Hexagonal Li2Sr2PAs from first principles

The starting structure is a calculated one from the Open Quantum Materials Database.

Method
The geometry is from HSE06 (VASP, 520 eV cutoff) under symmetry constraints. Single-point runs followed with rSCAN (GPAW). Values from r2SCAN (VASP) and the machine-learned potential PET-OMat-S follow a separate relaxation.

Computing times, on virtual CPUs of a shared AMD EPYC server
Method | k-points | One run
HSE06 (VASP) | 5×5×3 | not given
r2SCAN (VASP) | 7×7×4 | not given
rSCAN (GPAW) | 7×7×4 | 2.1 min on 2 CPUs
rMGGAC (VASP) | 7×7×4 | not given
DD-r2SCANH (VASP) | 4×4×2 | not given
PET-OMat-S | n/a | under 1 s on 1 CPU
One run is the wall time to compute the 6-atom cell from scratch, at fixed geometry with those k-points, plus any analysis of its bands, orbitals and charges, which differs between methods. One run of DD-r2SCANH (VASP) leaves out the run for its permittivity. Semilocal runs correct the energies, forces and stresses of HSE06 (VASP) for a coarse k-mesh, and a single run's time leaves them out.

The formation energy's elemental references include orthorhombic P.

Structure
The crystal is hexagonal (P-6m2). Its primitive cell in JSON:
{"lattice_angstrom": [[4.4201, 0.0, 0.0], [-2.2101, 3.8279, 0.0], [0.0, 0.0, 8.1117]], "species": ["Li", "Li", "P", "As", "Sr", "Sr"], "fractional": [[0.0, 0.0, 0.0], [0.3333, 0.6667, 0.5], [0.3333, 0.6667, 0.0], [0.0, 0.0, 0.5], [0.6667, 0.3333, 0.2463], [0.6667, 0.3333, 0.7537]]}

Properties
Property | Method and value
Band gap (eV) | HSE06 gives 1.97, r2SCAN gives 1.67, rSCAN gives 1.65
Formation energy (eV/atom) | HSE06 gives −1.118, r2SCAN gives −1.189, PET-OMat-S gives −1.006
Volume per atom (Å³) | HSE06 gives 22.87, r2SCAN gives 22.98, PET-OMat-S gives 23.16
Bulk modulus (GPa) | PET-OMat-S gives 41
Harmonic-mean electron mass (m_e) | r2SCAN gives 0.450
Harmonic-mean hole mass (m_e) | r2SCAN gives 0.34
Shear modulus (GPa) | PET-OMat-S gives 34

In HSE06 the gap is indirect; the valence edge is mainly As p and P p. Local-orbital PBEsol in the program SIESTA disagrees on the band gap, giving 1.10 eV.

Stability
At 0 K, PBEsol in the program GPAW finds no imaginary vibration at the zone centre.